Relaxed structures: CoPtF6

Biaxial strain was applied to CoPtF6 in the (10-10) plane. Positive strain is tensile. The atoms and the rest of the lattice relaxed, so that the only stress is the imposed one.

CoPtF6 (R-3), spin-polarized, relaxed in HSE06:
{"group": "R-3", "cell": {"a": 5.145, "c": 13.629}, "sites": [["Co", "3a", 0, 0, 0], ["F", "18f", 0.011, 0.6353, 0.2481], ["Pt", "3b", 0, 0, 0.5]]}

CoPtF6 (R-3), -1.6% biaxial strain in the (10-10) plane, spin-polarized, relaxed in HSE06:
{"group": "P-1", "cell": {"a": 5.061, "b": 5.178, "c": 5.335, "alpha": 62.13, "beta": 61.69, "gamma": 60.77}, "sites": [["Co", "1a", 0, 0, 0], ["F", "2i", 0.1206, 0.3887, 0.7483], ["F", "2i", 0.2604, 0.8732, 0.2582], ["F", "2i", 0.3936, 0.7391, 0.7457], ["Pt", "1h", 0.5, 0.5, 0.5]]}

CoPtF6 (R-3), -1.6% biaxial strain in the (10-10) plane, spin-polarized, relaxed in PBEsol:
{"group": "P-1", "cell": {"a": 4.94, "b": 5.061, "c": 5.281, "alpha": 62.64, "beta": 62.14, "gamma": 60.89}, "sites": [["Co", "1a", 0, 0, 0], ["F", "2i", 0.1047, 0.7523, 0.7477], ["F", "2i", 0.2456, 0.6107, 0.2476], ["F", "2i", 0.3938, 0.1097, 0.7456], ["Pt", "1h", 0.5, 0.5, 0.5]]}

CoPtF6 (R-3), -1.6% biaxial strain in the (10-10) plane, spin-polarized, relaxed in r2SCAN:
{"group": "P-1", "cell": {"a": 4.906, "b": 5.031, "c": 5.294, "alpha": 62.89, "beta": 62.4, "gamma": 60.86}, "sites": [["Co", "1a", 0, 0, 0], ["F", "2i", 0.1008, 0.7464, 0.7473], ["F", "2i", 0.2503, 0.5999, 0.2491], ["F", "2i", 0.4046, 0.106, 0.7443], ["Pt", "1h", 0.5, 0.5, 0.5]]}

CoPtF6 (R-3), -0.8% biaxial strain in the (10-10) plane, spin-polarized, relaxed in HSE06:
{"group": "P-1", "cell": {"a": 5.102, "b": 5.16, "c": 5.382, "alpha": 61.92, "beta": 61.71, "gamma": 60.38}, "sites": [["Co", "1a", 0, 0, 0], ["F", "2i", 0.124, 0.3881, 0.7462], ["F", "2i", 0.2599, 0.8729, 0.2568], ["F", "2i", 0.3904, 0.7399, 0.7451], ["Pt", "1h", 0.5, 0.5, 0.5]]}

CoPtF6 (R-3), -0.8% biaxial strain in the (10-10) plane, spin-polarized, relaxed in PBEsol:
{"group": "P-1", "cell": {"a": 4.98, "b": 5.039, "c": 5.328, "alpha": 62.4, "beta": 62.15, "gamma": 60.44}, "sites": [["Co", "1a", 0, 0, 0], ["F", "2i", 0.1072, 0.7524, 0.7481], ["F", "2i", 0.2465, 0.6105, 0.2498], ["F", "2i", 0.3917, 0.1096, 0.7471], ["Pt", "1h", 0.5, 0.5, 0.5]]}

CoPtF6 (R-3), -0.8% biaxial strain in the (10-10) plane, spin-polarized, relaxed in r2SCAN:
{"group": "P-1", "cell": {"a": 4.946, "b": 5.008, "c": 5.34, "alpha": 62.65, "beta": 62.42, "gamma": 60.43}, "sites": [["Co", "1a", 0, 0, 0], ["F", "2i", 0.103, 0.7468, 0.7472], ["F", "2i", 0.2515, 0.5996, 0.2511], ["F", "2i", 0.4025, 0.1056, 0.7457], ["Pt", "1h", 0.5, 0.5, 0.5]]}

CoPtF6 (R-3), +0.8% biaxial strain in the (10-10) plane, spin-polarized, relaxed in HSE06:
{"group": "P-1", "cell": {"a": 5.129, "b": 5.131, "c": 5.433, "alpha": 62.35, "beta": 62.35, "gamma": 60.71}, "sites": [["Co", "1a", 0, 0, 0], ["F", "2i", 0.1313, 0.7399, 0.7428], ["F", "2i", 0.2584, 0.6153, 0.2548], ["F", "2i", 0.384, 0.1306, 0.7436], ["Pt", "1h", 0.5, 0.5, 0.5]]}

CoPtF6 (R-3), +0.8% biaxial strain in the (10-10) plane, spin-polarized, relaxed in PBEsol:
{"group": "P-1", "cell": {"a": 5.001, "b": 5.004, "c": 5.376, "alpha": 62.86, "beta": 62.86, "gamma": 60.78}, "sites": [["Co", "1a", 0, 0, 0], ["F", "2i", 0.1125, 0.3864, 0.7487], ["F", "2i", 0.2486, 0.8871, 0.2533], ["F", "2i", 0.3869, 0.7533, 0.7495], ["Pt", "1h", 0.5, 0.5, 0.5]]}

CoPtF6 (R-3), +0.8% biaxial strain in the (10-10) plane, spin-polarized, relaxed in r2SCAN:
{"group": "P-1", "cell": {"a": 4.967, "b": 4.968, "c": 5.389, "alpha": 63.12, "beta": 63.12, "gamma": 60.78}, "sites": [["Co", "1a", 0, 0, 0], ["F", "2i", 0.1079, 0.3977, 0.7468], ["F", "2i", 0.254, 0.8914, 0.2547], ["F", "2i", 0.398, 0.7482, 0.7482], ["Pt", "1h", 0.5, 0.5, 0.5]]}

CoPtF6 (R-3), +1.6% biaxial strain in the (10-10) plane, spin-polarized, relaxed in HSE06:
{"group": "P-1", "cell": {"a": 5.115, "b": 5.118, "c": 5.438, "alpha": 62.97, "beta": 62.98, "gamma": 61.42}, "sites": [["Co", "1a", 0, 0, 0], ["F", "2i", 0.1351, 0.739, 0.7413], ["F", "2i", 0.2576, 0.6179, 0.2541], ["F", "2i", 0.3808, 0.1336, 0.7427], ["Pt", "1h", 0.5, 0.5, 0.5]]}

CoPtF6 (R-3), +1.6% biaxial strain in the (10-10) plane, spin-polarized, relaxed in PBEsol:
{"group": "P-1", "cell": {"a": 4.983, "b": 4.989, "c": 5.378, "alpha": 63.54, "beta": 63.55, "gamma": 61.53}, "sites": [["Co", "1a", 0, 0, 0], ["F", "2i", 0.1153, 0.3836, 0.7489], ["F", "2i", 0.2499, 0.8837, 0.2546], ["F", "2i", 0.3842, 0.7543, 0.7504], ["Pt", "1h", 0.5, 0.5, 0.5]]}

CoPtF6 (R-3), +1.6% biaxial strain in the (10-10) plane, spin-polarized, relaxed in r2SCAN:
{"group": "P-1", "cell": {"a": 4.95, "b": 4.951, "c": 5.392, "alpha": 63.8, "beta": 63.8, "gamma": 61.55}, "sites": [["Co", "1a", 0, 0, 0], ["F", "2i", 0.1105, 0.395, 0.7466], ["F", "2i", 0.2552, 0.8881, 0.2563], ["F", "2i", 0.3957, 0.7491, 0.7492], ["Pt", "1h", 0.5, 0.5, 0.5]]}

CoPtF6 (R-3), +1.6% biaxial strain in the (10-10) plane, other dimensions held, spin-polarized, relaxed in HSE06:
{"group": "P-1", "cell": {"a": 5.164, "b": 5.164, "c": 5.49, "alpha": 62.19, "beta": 62.19, "gamma": 60.79}, "sites": [["Co", "1a", 0, 0, 0], ["F", "2i", 0.1353, 0.3788, 0.7431], ["F", "2i", 0.2614, 0.8613, 0.2564], ["F", "2i", 0.3778, 0.7428, 0.7429], ["Pt", "1h", 0.5, 0.5, 0.5]]}

CoPtF6 (R-3), +1.6% biaxial strain in the (10-10) plane, other dimensions held, spin-polarized, relaxed in PBEsol:
{"group": "P-1", "cell": {"a": 5.041, "b": 5.041, "c": 5.436, "alpha": 62.62, "beta": 62.62, "gamma": 60.79}, "sites": [["Co", "1a", 0, 0, 0], ["F", "2i", 0.1173, 0.3815, 0.7487], ["F", "2i", 0.25, 0.8795, 0.252], ["F", "2i", 0.3798, 0.7543, 0.7475], ["Pt", "1h", 0.5, 0.5, 0.5]]}

CoPtF6 (R-3), +1.6% biaxial strain in the (10-10) plane, other dimensions held, spin-polarized, relaxed in r2SCAN:
{"group": "P-1", "cell": {"a": 5.006, "b": 5.006, "c": 5.449, "alpha": 62.89, "beta": 62.89, "gamma": 60.79}, "sites": [["Co", "1a", 0, 0, 0], ["F", "2i", 0.1125, 0.3929, 0.7467], ["F", "2i", 0.2551, 0.8842, 0.2538], ["F", "2i", 0.3915, 0.7489, 0.7462], ["Pt", "1h", 0.5, 0.5, 0.5]]}
